Relaxed structures from a DFT study of ZnO (P63mc) with S on 6.25% of the O sites (2.6×10²¹ cm⁻³); periodic array of neutral dopants, at the undoped r2SCAN lattice

They can include metastable forms, forms that only their symmetry keeps from distorting, and reference structures, such as a clean host or a free molecule. Many lattices were held, and may come from another functional.

A doped cell (Zn16SO15), relaxed in r2SCAN on the undoped crystal's lattice:
{"group": "P3m1", "cell": {"a": 6.471, "c": 10.423}, "sites": [["O", "1b", "1/3", "2/3", 0.4461], ["O", "1b", "1/3", "2/3", 0.9355], ["O", "1c", "2/3", "1/3", 0.1895], ["O", "3d", 0.1659, 0.3317, 0.69], ["O", "3d", 0.1699, 0.3398, 0.1903], ["O", "3d", 0.3247, 0.1624, 0.431], ["O", "3d", 0.3282, 0.1641, 0.9487], ["S", "1c", "2/3", "1/3", 0.6821], ["Zn", "1b", "1/3", "2/3", 0.2581], ["Zn", "1b", "1/3", "2/3", 0.7449], ["Zn", "1c", "2/3", "1/3", 0.468], ["Zn", "1c", "2/3", "1/3", 0.9989], ["Zn", "3d", 0.1644, 0.3288, 0.5003], ["Zn", "3d", 0.1706, 0.3412, 0.0034], ["Zn", "3d", 0.3054, 0.1527, 0.7617], ["Zn", "3d", 0.3292, 0.1646, 0.2433]]}
